HfSiC2 (P-6m2)

This crystal was built from GeSiC2 (P-6m2; itself made from C by substitution) by replacing Ge by Hf.

How was it computed?
The geometry is from r2SCAN+rVV10 (VASP, 520 eV cutoff) under symmetry constraints. Values from LDA (GPAW) follow a separate relaxation.

Computing times, on virtual CPUs of a shared Intel Xeon server
Method | k-points | One run
r2SCAN+rVV10 (VASP) | 13×13×5 | not given
LDA (GPAW) | 13×13×5 | 40 s on 2 CPUs
r2SCAN (VASP) | 13×13×5 | not given
One run is the wall time to compute the 4-atom cell from scratch, at fixed geometry with those k-points, plus any analysis of its bands, orbitals and charges, which differs between methods.

The cell's proportions changed by 55% as it relaxed. A machine-learned potential finds that this structure, once disturbed, distorts and gains at least 432 meV per atom. r2SCAN+rVV10: This metal's shear constants change too much with the k-mesh or smearing to give. The formation energy's elemental references include diamond-cubic C. The Fermi velocity is from interpolated bands, which at times puts it 10 to 20% too low. The density of states is a broadened average over interpolated bands, and can be 20% or more from the value at the Fermi level itself.

Where are the atoms?
The crystal is hexagonal (P-6m2). Its primitive cell in POSCAR format:
HfSiC2
1.0
3.4807 0 0
-1.7404 3.0144 0
0 0 4.9544
C Si Hf
2 1 1
Direct
0 0 0
0.6667 0.3333 0.5
0.3333 0.6667 0
0 0 0.5

What is known of its stability?
At 0 K, rev-vdW-DF2 in the program VASP finds it unstable, with imaginary vibration at the zone centre (down to 337i cm⁻¹). In r2SCAN+rVV10 it is unstable against its elements.

What does the calculation predict?
Property | r2SCAN+rVV10 | LDA
Formation energy (eV/atom) | 0.340 | 0.444
Volume per atom (Å³) | 13.00 | 12.55
Bulk modulus (GPa) | 159 | n/a
Density of states at E_F (states/eV per atom) | 0.16 | 0.18
Mean Fermi velocity (10⁵ m/s) | 5.1 | 4.7

It has no band gap in r2SCAN+rVV10, and the states at the Fermi level are mainly C p and Hf d.